Relaxed structures: Ba2In2O5

In Ba2In2O5, one In atom in 8 was replaced by Zn, Ge or Pb. All runs used one cell of 36 atoms, in which the atoms and the lattice relaxed.

Ba2In2O5 (C2/c), relaxed in r2SCAN (our DFT code):
{"group": "C2/c", "cell": {"a": 10.414, "b": 5.986, "c": 10.405, "beta": 113.13}, "sites": [["Ba", "4d", 0.25, 0.25, 0.5], ["Ba", "4e", 0, 0.2305, 0.75], ["In", "8f", 0.1385, 0.2297, 0.1383], ["O", "4a", 0, 0, 0], ["O", "4c", 0.25, 0.25, 0], ["O", "4e", 0, 0.2517, 0.25], ["O", "8f", 0.2011, 0.4451, 0.7052]]}

Ba2In2O5 (C2/c), relaxed in PBEsol (our DFT code):
{"group": "C2/c", "cell": {"a": 10.387, "b": 5.938, "c": 10.378, "beta": 113.59}, "sites": [["Ba", "4d", 0.25, 0.25, 0.5], ["Ba", "4e", 0, 0.2281, 0.75], ["In", "8f", 0.1386, 0.2316, 0.1383], ["O", "4a", 0, 0, 0], ["O", "4c", 0.25, 0.25, 0], ["O", "4e", 0, 0.2518, 0.25], ["O", "8f", 0.1972, 0.438, 0.7019]]}

Ba2In2O5 (C2/c), relaxed in SG4 (VASP):
{"group": "C2/c", "cell": {"a": 10.394, "b": 5.946, "c": 10.388, "beta": 113.67}, "sites": [["Ba", "4d", 0.25, 0.25, 0.5], ["Ba", "4e", 0, 0.227, 0.75], ["In", "8f", 0.1387, 0.2318, 0.1384], ["O", "4a", 0, 0, 0], ["O", "4c", 0.25, 0.25, 0], ["O", "4e", 0, 0.251, 0.25], ["O", "8f", 0.1965, 0.4371, 0.7013]]}

Ba2In2O5 (C2/c), relaxed in r2SCAN+rVV10 (our DFT code):
{"group": "C2/c", "cell": {"a": 10.383, "b": 5.955, "c": 10.373, "beta": 113.31}, "sites": [["Ba", "4d", 0.25, 0.25, 0.5], ["Ba", "4e", 0, 0.2295, 0.75], ["In", "8f", 0.1381, 0.2311, 0.1378], ["O", "4a", 0, 0, 0], ["O", "4c", 0.25, 0.25, 0], ["O", "4e", 0, 0.2537, 0.25], ["O", "8f", 0.2007, 0.443, 0.7047]]}

Ba2In2O5 (C2/c), relaxed in HSE06 (our DFT code):
{"group": "C2/c", "cell": {"a": 10.393, "b": 5.978, "c": 10.393, "beta": 113.26}, "sites": [["Ba", "4d", 0.25, 0.25, 0.5], ["Ba", "4e", 0, 0.2305, 0.75], ["In", "8f", 0.1393, 0.2283, 0.139], ["O", "4a", 0, 0, 0], ["O", "4c", 0.25, 0.25, 0], ["O", "4e", 0, 0.2489, 0.25], ["O", "8f", 0.1997, 0.4446, 0.7039]]}

Zn substituting for In in Ba2In2O5 (C2/c), 1 in 8, spin-polarized, relaxed in r2SCAN (our DFT code) (doubtful: the result may have an error that comes from the set-up or the analysis):
36
Lattice="0.0025 -5.9414 0.0278 -5.2334 2.9729 0.0018 -2.0163 0.0899 -19.068" pbc="T T T"
O -2.057 -5.614 -18.967
Ba -4.514 -4.278 -18.954
Zn -6.112 -1.51 -17.946
O -6.054 0.221 -17.112
Ba -3.091 -1.285 -16.742
O -5.476 -2.702 -16.463
O -3.372 -3.978 -16.376
In -5.181 1.33 -15.558
Ba -1.546 -4.451 -14.396
O -4.265 -0.162 -14.382
O -1.547 -1.333 -14.256
In -3.346 -1.37 -12.961
O -2.924 -3.336 -12.449
O -5.243 -1.525 -11.878
Ba -5.249 1.416 -11.887
O -2.326 -0.338 -11.454
In -1.929 -4.308 -10.865
O -1.054 -2.913 -9.552
O -3.668 -4.362 -9.546
Ba -3.662 -1.438 -9.465
In -5.392 1.402 -8.217
O -5.015 -2.615 -7.522
Ba -2.052 -4.317 -7.107
O -2.04 -1.475 -7.08
O -4.324 0.321 -6.795
In -3.947 -1.586 -6.032
O -3.143 -3.077 -4.775
O -5.627 -1.358 -4.707
Ba -5.632 1.493 -4.748
In -2.166 -4.283 -3.382
O -1.801 -0.304 -2.855
Ba -4.09 -1.514 -2.297
O -4.059 1.564 -2.246
O -1.135 -3.227 -1.928
In -0.747 -1.265 -1.285
O -2.436 -1.478 0

Zn substituting for In in Ba2In2O5 (C2/c), 1 in 8, spin-polarized, relaxed in PBEsol (our DFT code) (doubtful: this method may have relaxed the cell to another structure than the given one):
36
Lattice="0.0081 -5.9022 0.0222 -5.1737 2.9581 -0.0261 -2.1042 0.0735 -18.9928" pbc="T T T"
O -7.239 -2.77 -18.953
O -4.673 -1.252 -18.992
Ba -4.733 -4.257 -18.842
Zn -6.408 -1.509 -17.727
O -6.104 0.229 -16.976
Ba -3.158 -1.294 -16.692
O -3.16 -4.391 -16.548
O -5.426 -2.69 -16.464
In -5.047 1.377 -15.555
Ba -6.681 -1.46 -14.433
O -4.251 -0.145 -14.323
O -6.668 1.692 -14.222
In -3.286 -1.343 -12.919
O -2.894 -3.336 -12.473
Ba -5.19 1.418 -11.887
O -5.154 -1.527 -11.822
O -2.288 -0.359 -11.361
In -1.914 -4.268 -10.855
O -3.658 -4.268 -9.541
O -1.052 -2.912 -9.507
Ba -3.671 -1.415 -9.438
In -5.371 1.426 -8.227
O -5.024 -2.561 -7.498
Ba -2.073 -4.244 -7.105
O -2.06 -1.469 -7.057
O -4.297 0.357 -6.795
In -3.95 -1.541 -6.011
O -3.191 -3.054 -4.765
Ba -5.621 1.504 -4.792
O -5.619 -1.271 -4.683
In -2.225 -4.259 -3.371
O -1.874 -0.342 -2.903
Ba -4.14 -1.499 -2.284
O -4.135 1.473 -2.309
O -1.254 -3.26 -1.821
In -0.859 -1.276 -1.301

Zn substituting for In in Ba2In2O5 (C2/c), 1 in 8, spin-polarized, relaxed in r2SCAN+rVV10 (our DFT code) (doubtful: the result may have an error that comes from the set-up or the analysis):
36
Lattice="0.0036 -5.9061 0.0299 -5.2155 2.9563 0.0066 -1.9876 0.097 -18.9843" pbc="T T T"
O -2.026 -5.595 -18.87
Ba -4.492 -4.252 -18.865
Zn -6.089 -1.486 -17.854
O -6.015 0.237 -17.028
Ba -3.058 -1.26 -16.667
O -5.427 -2.664 -16.38
O -3.317 -3.959 -16.326
In -5.128 1.345 -15.483
Ba -1.516 -4.413 -14.336
O -4.219 -0.138 -14.311
O -1.523 -1.328 -14.195
In -3.314 -1.364 -12.906
O -2.897 -3.327 -12.397
O -5.207 -1.52 -11.833
Ba -5.211 1.4 -11.837
O -2.293 -0.35 -11.39
In -1.903 -4.289 -10.813
O -3.644 -4.33 -9.5
O -1.026 -2.912 -9.503
Ba -3.643 -1.424 -9.419
In -5.367 1.408 -8.182
O -4.987 -2.584 -7.48
Ba -2.035 -4.279 -7.075
O -2.027 -1.443 -7.059
O -4.302 0.342 -6.751
In -3.923 -1.557 -5.995
O -3.119 -3.032 -4.742
O -5.614 -1.35 -4.68
Ba -5.614 1.5 -4.726
In -2.161 -4.261 -3.365
O -1.8 -0.313 -2.842
Ba -4.079 -1.511 -2.283
O -4.054 1.542 -2.248
O -1.136 -3.227 -1.895
In -0.75 -1.268 -1.275
O -2.449 -1.455 -0.001

Zn substituting for In in Ba2In2O5 (C2/c), 1 in 8, spin-polarized, relaxed in HSE06 (our DFT code) (doubtful: the result may have an error that comes from the set-up or the analysis):
36
Lattice="-0.0019 -5.947 0.0216 -5.2261 2.9719 0.014 -1.9811 0.0689 -19.0242" pbc="T T T"
O -2.053 -5.612 -18.94
Ba -4.456 -4.29 -18.924
Zn -6.049 -1.543 -17.901
O -6.027 0.226 -17.101
Ba -3.062 -1.307 -16.704
O -5.415 -2.71 -16.357
O -3.389 -3.946 -16.326
In -5.183 1.29 -15.519
O -4.239 -0.177 -14.353
Ba -1.523 -4.482 -14.339
O -1.529 -1.347 -14.213
In -3.328 -1.375 -12.924
O -2.922 -3.346 -12.423
O -5.228 -1.521 -11.845
Ba -5.23 1.415 -11.839
O -2.307 -0.336 -11.428
In -1.921 -4.309 -10.845
O -3.644 -4.384 -9.517
O -1.053 -2.894 -9.55
Ba -3.635 -1.451 -9.443
In -5.368 1.378 -8.178
O -5.014 -2.629 -7.53
Ba -2.044 -4.342 -7.09
O -2.024 -1.515 -7.047
O -4.298 0.297 -6.771
In -3.94 -1.625 -6.028
O -3.149 -3.144 -4.788
O -5.592 -1.374 -4.687
Ba -5.604 1.456 -4.715
In -2.15 -4.297 -3.377
O -1.802 -0.316 -2.86
Ba -4.077 -1.526 -2.284
O -4.034 1.586 -2.208
O -1.108 -3.22 -1.96
In -0.737 -1.259 -1.287
O -2.398 -1.538 0.008

Ge substituting for In in Ba2In2O5 (C2/c), 1 in 8, relaxed in r2SCAN (our DFT code) (doubtful: the result may have an error that comes from the set-up or the analysis):
36
Lattice="0.0692 -5.9068 0.0751 -5.3191 3.0134 -0.0277 -2.0568 0.2633 -19.1231" pbc="T T T"
Ba -4.435 -4.138 -19.042
O -7.272 -2.116 -19.043
O -4.579 -1.231 -18.949
Ge -6.081 -1.377 -17.947
O -6.137 0.269 -17.263
O -5.754 -2.565 -16.692
Ba -3.03 -1.302 -16.631
O -3.266 -4.04 -16.382
In -5.12 1.429 -15.644
O -4.333 -0.269 -14.531
Ba -1.529 -4.408 -14.359
O -6.754 1.696 -14.412
In -3.431 -1.301 -12.978
O -2.932 -3.237 -12.462
Ba -5.357 1.552 -11.912
O -5.275 -1.354 -11.824
O -2.34 -0.212 -11.606
In -1.916 -4.172 -10.844
O -1.143 -2.657 -9.592
O -3.71 1.618 -9.598
Ba -3.644 -1.255 -9.493
In -5.48 1.605 -8.257
O -5.037 -2.356 -7.573
Ba -2.044 -4.147 -7.086
O -2.068 -1.247 -7.088
O -4.461 0.558 -6.763
In -3.989 -1.357 -6.041
Ba -0.501 -1.309 -4.756
O -3.124 -2.752 -4.68
O -5.761 -1.287 -4.728
In -2.197 -4.191 -3.404
O -1.776 -0.157 -2.596
Ba -4.146 -1.375 -2.413
O -4.115 1.623 -2.268
O -1.166 -3.165 -1.899
In -0.668 -1.273 -1.252

Ge substituting for In in Ba2In2O5 (C2/c), 1 in 8, relaxed in PBEsol (our DFT code) (doubtful: the result may have an error that comes from the set-up or the analysis):
36
Lattice="0.0718 -5.8666 0.0754 -5.2997 2.9958 -0.0093 -1.9818 0.2658 -19.0037" pbc="T T T"
O -1.914 -5.121 -18.898
Ba -4.36 -4.11 -18.9
O -4.508 -1.228 -18.836
Ge -6.016 -1.36 -17.821
O -6.076 0.311 -17.177
O -5.662 -2.534 -16.551
Ba -2.963 -1.299 -16.523
O -3.171 -4.008 -16.279
In -5.032 1.425 -15.53
O -4.274 -0.305 -14.462
Ba -1.454 -4.386 -14.269
O -6.667 1.694 -14.295
In -3.358 -1.295 -12.893
O -2.896 -3.251 -12.414
Ba -5.288 1.546 -11.813
O -5.192 -1.316 -11.714
O -2.249 -0.227 -11.519
In -1.859 -4.136 -10.774
O -1.143 -2.581 -9.541
O -3.648 1.59 -9.521
Ba -3.567 -1.227 -9.429
In -5.421 1.617 -8.186
O -5.017 -2.278 -7.558
Ba -2.007 -4.096 -7.032
O -2.023 -1.23 -7.01
O -4.388 0.606 -6.675
In -3.954 -1.334 -5.994
O -5.726 -1.262 -4.682
Ba -0.48 -1.292 -4.728
O -3.12 -2.742 -4.634
In -2.176 -4.162 -3.367
O -1.795 -0.203 -2.624
Ba -4.126 -1.38 -2.385
O -4.089 1.617 -2.224
O -1.121 -3.193 -1.836
In -0.671 -1.271 -1.246

Ge substituting for In in Ba2In2O5 (C2/c), 1 in 8, relaxed in r2SCAN+rVV10 (our DFT code) (doubtful: the result may have an error that comes from the set-up or the analysis):
36
Lattice="0.0677 -5.8755 0.0757 -5.2927 2.9965 -0.0273 -2.0441 0.2647 -19.0333" pbc="T T T"
Ba -4.435 -4.118 -18.951
O -7.255 -2.139 -18.935
O -4.585 -1.217 -18.872
Ge -6.075 -1.361 -17.853
O -6.11 0.284 -17.172
O -5.716 -2.543 -16.6
Ba -3.016 -1.263 -16.571
O -3.234 -4.02 -16.335
In -5.085 1.448 -15.567
O -4.302 -0.236 -14.459
Ba -1.51 -4.371 -14.29
O -6.733 1.689 -14.339
In -3.387 -1.297 -12.935
O -2.904 -3.229 -12.403
Ba -5.311 1.533 -11.862
O -5.235 -1.359 -11.787
O -2.312 -0.225 -11.539
In -1.89 -4.16 -10.789
O -3.687 1.622 -9.554
O -1.113 -2.663 -9.54
Ba -3.626 -1.253 -9.455
In -5.45 1.604 -8.219
O -5.013 -2.332 -7.535
Ba -2.032 -4.114 -7.057
O -2.057 -1.232 -7.062
O -4.435 0.569 -6.722
In -3.966 -1.341 -6.007
O -3.103 -2.729 -4.655
O -5.735 -1.281 -4.702
Ba -0.501 -1.303 -4.724
In -2.197 -4.18 -3.393
O -1.775 -0.165 -2.578
Ba -4.132 -1.378 -2.395
O -4.11 1.603 -2.271
O -1.172 -3.163 -1.881
In -0.676 -1.278 -1.233

Ge substituting for In in Ba2In2O5 (C2/c), 1 in 8, relaxed in HSE06 (our DFT code) (doubtful: the result may have an error that comes from the set-up or the analysis):
36
Lattice="0.0738 -5.9067 0.0754 -5.3253 3.0177 -0.0165 -2.0178 0.2664 -19.1228" pbc="T T T"
O -7.192 -2.054 -19.064
Ba -4.351 -4.14 -19.048
O -4.468 -1.249 -18.914
Ge -5.992 -1.385 -17.949
O -6.071 0.259 -17.275
O -5.704 -2.577 -16.701
Ba -2.963 -1.371 -16.594
O -3.212 -4.042 -16.317
In -5.066 1.383 -15.639
O -4.293 -0.351 -14.549
Ba -1.488 -4.449 -14.354
O -6.651 1.701 -14.397
In -3.453 -1.291 -12.929
O -2.936 -3.228 -12.485
Ba -5.373 1.589 -11.884
O -5.277 -1.318 -11.782
O -2.336 -0.178 -11.621
In -1.925 -4.135 -10.845
O -1.172 -2.58 -9.625
O -3.694 1.618 -9.582
Ba -3.621 -1.22 -9.467
In -5.484 1.621 -8.243
O -5.049 -2.327 -7.593
Ba -2.048 -4.146 -7.066
O -2.071 -1.242 -7.074
O -4.471 0.573 -6.754
In -4.004 -1.354 -6.042
Ba -0.518 -1.306 -4.764
O -0.454 -4.314 -4.713
O -3.133 -2.748 -4.676
In -2.198 -4.186 -3.399
O -1.778 -0.161 -2.593
Ba -4.15 -1.364 -2.424
O -4.105 1.627 -2.239
O -1.152 -3.164 -1.911
In -0.656 -1.272 -1.267

Pb substituting for In in Ba2In2O5 (C2/c), 1 in 8, relaxed in r2SCAN (our DFT code):
36
Lattice="-0.0335 -6.0034 -0.0498 -5.215 2.9724 0.0006 -2.1624 -0.1714 -19.2514" pbc="T T T"
O -2.174 -0.38 -19.237
Ba -4.839 1.351 -19.219
Pb -6.621 -1.674 -18.076
O -6.089 0.221 -17.117
O -3.29 -4.58 -16.785
Ba -3.238 -1.467 -16.843
O -5.553 -2.765 -16.56
In -5.117 1.335 -15.664
Ba -6.803 -1.594 -14.489
O -4.32 -0.178 -14.414
O -6.798 1.578 -14.367
In -3.363 -1.441 -13.063
O -2.977 -3.426 -12.566
O -5.28 -1.659 -11.993
Ba -5.265 1.33 -11.997
O -2.37 -0.409 -11.528
In -1.988 -4.44 -11.004
O -3.746 -4.487 -9.7
O -6.313 -0.098 -9.659
Ba -3.737 -1.586 -9.597
In -5.439 1.278 -8.331
O -5.095 -2.816 -7.627
Ba -2.145 -4.476 -7.277
O -2.106 -1.644 -7.211
O -4.369 0.168 -6.924
In -4.019 -1.747 -6.172
O -3.235 -3.245 -4.911
Ba -5.684 1.35 -4.901
O -5.688 -1.492 -4.817
In -2.275 -4.501 -3.541
O -1.88 -0.49 -2.995
Ba -4.182 -1.703 -2.491
O -4.149 1.345 -2.402
O -1.302 -3.453 -2.013
In -0.86 -1.488 -1.423
O -2.581 -1.498 -0.096

Pb substituting for In in Ba2In2O5 (C2/c), 1 in 8, relaxed in PBEsol (our DFT code):
36
Lattice="-0.0329 -5.9583 -0.0461 -5.2051 2.9503 0.0235 -2.0679 -0.1598 -19.1299" pbc="T T T"
Pb -6.482 -1.695 -17.872
O -6.007 0.316 -17.128
O -3.232 -4.487 -16.772
Ba -3.142 -1.462 -16.749
O -5.43 -2.612 -16.185
In -5.066 1.344 -15.584
O -1.656 -1.64 -14.379
Ba -1.674 -4.477 -14.315
O -4.062 0.128 -14.222
In -3.326 -1.415 -13.008
O -2.996 -3.357 -12.336
O -5.248 -1.535 -11.986
Ba -5.2 1.295 -11.904
O -2.247 -0.415 -11.497
In -1.924 -4.423 -10.894
O -1.049 -3.05 -9.575
Ba -3.637 -1.581 -9.581
O -3.627 1.376 -9.539
In -5.365 1.262 -8.231
O -5.04 -2.731 -7.668
Ba -2.093 -4.45 -7.22
O -2.057 -1.605 -7.165
O -4.302 0.231 -6.751
In -3.983 -1.732 -6.143
O -3.213 -3.2 -4.863
O -5.691 -1.559 -4.799
Ba -5.669 1.335 -4.809
In -2.256 -4.494 -3.537
O -1.908 -0.522 -2.945
Ba -4.163 -1.74 -2.465
O -4.127 1.357 -2.381
O -1.236 -3.46 -2.024
In -0.842 -1.505 -1.397
O -2.554 -1.579 -0.043
O -0.033 -0.161 -0.006
Ba -2.613 1.45 -0.033

Pb substituting for In in Ba2In2O5 (C2/c), 1 in 8, relaxed in SG4 (VASP):
36
Lattice="-0.0369 -5.9724 -0.0493 -5.201 2.9539 0.0194 -2.0881 -0.1716 -19.1211" pbc="T T T"
O -2.089 -0.382 -19.101
Ba -4.781 1.338 -19.065
Pb -6.544 -1.666 -17.94
O -6.065 0.249 -16.994
O -3.219 -4.602 -16.677
Ba -3.17 -1.44 -16.724
O -5.43 -2.73 -16.43
In -5.04 1.331 -15.538
Ba -6.707 -1.592 -14.387
O -4.284 -0.224 -14.325
O -6.712 1.614 -14.229
In -3.304 -1.446 -12.957
O -2.951 -3.46 -12.538
O -5.228 -1.686 -11.904
Ba -5.211 1.323 -11.897
O -2.312 -0.457 -11.38
In -1.954 -4.425 -10.939
O -3.718 -4.395 -9.636
O -6.219 -0.136 -9.58
Ba -3.729 -1.581 -9.505
In -5.401 1.282 -8.268
O -5.1 -2.776 -7.553
Ba -2.118 -4.428 -7.227
O -2.074 -1.673 -7.157
O -4.289 0.19 -6.87
In -3.982 -1.727 -6.106
O -3.247 -3.271 -4.877
Ba -5.622 1.341 -4.868
O -5.638 -1.422 -4.742
In -2.25 -4.483 -3.498
O -1.888 -0.534 -3.035
Ba -4.163 -1.695 -2.455
O -4.124 1.328 -2.358
O -1.274 -3.478 -1.93
In -0.861 -1.479 -1.422
O -2.599 -1.424 -0.104

Pb substituting for In in Ba2In2O5 (C2/c), 1 in 8, relaxed in r2SCAN+rVV10 (our DFT code):
36
Lattice="-0.0337 -5.967 -0.0508 -5.1995 2.9541 0.0103 -2.1227 -0.1746 -19.1582" pbc="T T T"
O -2.133 -0.387 -19.136
Ba -4.791 1.338 -19.114
Pb -6.578 -1.652 -17.996
O -6.034 0.217 -17.019
Ba -3.198 -1.46 -16.757
O -3.251 -4.531 -16.71
O -5.519 -2.743 -16.482
In -5.067 1.339 -15.577
Ba -6.756 -1.578 -14.419
O -4.265 -0.171 -14.345
O -6.752 1.555 -14.289
In -3.328 -1.442 -13.001
O -2.954 -3.423 -12.509
O -5.242 -1.649 -11.937
Ba -5.226 1.308 -11.934
O -2.33 -0.426 -11.463
In -1.96 -4.425 -10.948
O -3.718 -4.473 -9.649
O -1.078 -3.062 -9.609
Ba -3.709 -1.575 -9.546
In -5.412 1.277 -8.287
O -5.064 -2.787 -7.591
Ba -2.125 -4.448 -7.239
O -2.09 -1.613 -7.18
O -4.347 0.183 -6.869
In -3.995 -1.727 -6.132
O -3.209 -3.211 -4.878
Ba -5.667 1.347 -4.865
O -5.677 -1.505 -4.791
In -2.267 -4.486 -3.524
O -1.88 -0.504 -2.974
Ba -4.167 -1.707 -2.471
O -4.137 1.33 -2.387
O -1.292 -3.449 -1.996
In -0.855 -1.492 -1.408
O -2.574 -1.494 -0.087

Pb substituting for In in Ba2In2O5 (C2/c), 1 in 8, relaxed in HSE06 (our DFT code):
36
Lattice="-0.0373 -6.0007 -0.0502 -5.2011 2.9676 0.0016 -2.1547 -0.1744 -19.225" pbc="T T T"
O -2.184 -0.361 -19.214
Ba -4.832 1.342 -19.199
Pb -6.599 -1.695 -18.032
O -6.087 0.222 -17.114
O -3.274 -4.609 -16.753
Ba -3.23 -1.475 -16.825
O -5.522 -2.773 -16.532
In -5.102 1.306 -15.649
Ba -6.767 -1.623 -14.458
O -4.319 -0.233 -14.413
O -6.745 1.591 -14.325
In -3.345 -1.44 -13.039
O -2.973 -3.428 -12.567
Ba -5.249 1.338 -11.969
O -5.26 -1.654 -11.949
O -2.364 -0.399 -11.512
In -1.986 -4.423 -10.995
O -3.728 -4.477 -9.682
O -1.11 -3.028 -9.663
Ba -3.721 -1.583 -9.583
In -5.419 1.27 -8.31
O -5.1 -2.808 -7.636
Ba -2.147 -4.472 -7.269
O -2.098 -1.668 -7.178
O -4.347 0.158 -6.919
In -4.017 -1.764 -6.169
O -3.247 -3.294 -4.93
Ba -5.659 1.322 -4.888
O -5.651 -1.471 -4.794
In -2.273 -4.496 -3.532
O -1.886 -0.492 -3.012
Ba -4.181 -1.693 -2.479
O -4.141 1.355 -2.384
O -1.309 -3.443 -2.01
In -0.871 -1.474 -1.428
O -2.594 -1.479 -0.098
